Trigonal Rb2Ge2PAs from first principles

Rb2Ge2PAs was modelled from Rb2Sn2PAs (P3m1) by replacing Sn by Ge.

The geometry is from r2SCAN (VASP, 500 eV cutoff) under symmetry constraints. Single-point runs followed with the hybrid HSE06 (VASP). Values from PBEsol (GPAW) follow a separate relaxation.

Computing times, on virtual CPUs of a shared Intel Xeon server
Method | k-points | One run
r2SCAN (VASP) | 7×7×2 | not given
r2SCAN (GPAW) | 7×7×2 | 1.7 min on 2 CPUs
PBEsol (GPAW) | 7×7×2 | 31 s on 2 CPUs
MS2 (GPAW) | 7×7×2 | 89 s on 2 CPUs
MS1 (VASP) | 7×7×2 | not given
PBE0 (VASP) | 4×4×1 | not given
HSE06 (VASP) | 4×4×1 | not given
One run is the wall time to compute the 6-atom cell from scratch, at fixed geometry with those k-points, plus any analysis of its bands, orbitals and charges, which differs between methods.

The formation energy's elemental references include orthorhombic P.

data_Rb2Ge2PAs
_symmetry_space_group_name_H-M 'P3m1'
_symmetry_Int_Tables_number 156
_cell_length_a 3.868
_cell_length_b 3.868
_cell_length_c 12.962
_cell_angle_alpha 90
_cell_angle_beta 90
_cell_angle_gamma 120
loop_
_atom_site_label
_atom_site_fract_x
_atom_site_fract_y
_atom_site_fract_z
P1 0.3333 0.6667 0.1846
As1 0 0 0.6839
Rb1 0 0 0.9909
Rb2 0.3333 0.6667 0.4839
Ge1 0.6667 0.3333 0.2695
Ge2 0.6667 0.3333 0.7762

Property | r2SCAN | HSE06 | PBEsol
Band gap (eV) | 0.60 | 0.88 | 0.36
Formation energy (eV/atom) | −0.343 | n/a | −0.273
Volume per atom (Å³) | 27.99 | n/a | 27.41
Bulk modulus (GPa) | 36 | n/a | 35
Harmonic-mean electron mass (m_e) | 0.156 | n/a | 0.198
Harmonic-mean hole mass (m_e) | 0.31 | n/a | 0.24

In r2SCAN the gap is nearly direct; the conduction edge is mainly Ge p, Ge s and P s. PBE0 typically makes a semiconductor's gap 0.5 eV too wide. The hybrid PBE0 in the program VASP disagrees on the band gap, giving 1.48 eV.

At 0 K, PBEsol finds no imaginary vibration at the zone centre.